BaSr4Ca4 (I4/mmm)

The starting structure is a calculated one from the Alexandria database (agm006031838).

We optimised the atoms and lattice with plane-wave PBEsol in our DFT code, keeping the symmetry. For comparison we relaxed it with the hybrid HSE06 (our DFT code), the machine-learned potential SevenNet-l3i5 and r2SCAN (VASP).

Computing times, on virtual CPUs of a shared AMD EPYC server
Method | k-points | One run
PBEsol (our DFT code) | 5×5×5 | 38 s on 1 CPU
TM (VASP) | 5×5×5 | not given
r2SCAN (VASP) | 5×5×5 | not given
HSE12s (our DFT code) | 5×5×5 | 79 s on 8 CPUs
HSE06 (our DFT code) | 5×5×5 | 78 s on 8 CPUs
SevenNet-l3i5 | n/a | under 1 s on 1 CPU
One run is the wall time to compute the 9-atom cell from scratch, at fixed geometry with those k-points, plus any analysis of its bands, orbitals and charges, which differs between methods.

HSE06 tends to make a metal's bands too wide and its moments too large, so a GGA is often nearer to measurement. The density of states is a broadened average over interpolated bands, and can be 20% or more from the value at the Fermi level itself.

The crystal is tetragonal (I4/mmm). Its primitive cell in POSCAR format:
BaSr4Ca4
1.0
-6.0905 6.0905 2.8729
6.0905 -6.0905 2.8729
6.0905 6.0905 -2.8729
Ca Sr Ba
4 4 1
Direct
0.3312 0.3312 0.6624
0.6688 0.6688 0.3376
0.3312 0.6688 0
0.6688 0.3312 0
0 0.33 0.33
0 0.67 0.67
0.33 0 0.33
0.67 0 0.67
0 0 0

At 0 K, PBEsol finds no imaginary vibration at the zone centre.

Formation energy (eV/atom): PBEsol gives 0.016, HSE06 gives 0.014, SevenNet-l3i5 gives 0.011, r2SCAN gives 0.018
Volume per atom (Å³): PBEsol gives 47.36, HSE06 gives 52.08, SevenNet-l3i5 gives 49.79, r2SCAN gives 51.38
Bulk modulus (GPa): PBEsol gives 14, SevenNet-l3i5 gives 14
Density of states at E_F (states/eV per atom): PBEsol gives 1.24, HSE06 gives 0.99, r2SCAN gives 1.16
Shear modulus (GPa): PBEsol gives 7, SevenNet-l3i5 gives 6
Debye temperature from elasticity (K): PBEsol gives 157, SevenNet-l3i5 gives 138
Highest phonon at Γ (cm⁻¹): PBEsol gives 128, SevenNet-l3i5 gives 124

It has no band gap in PBEsol. It has none in HSE12s or HSE06 either.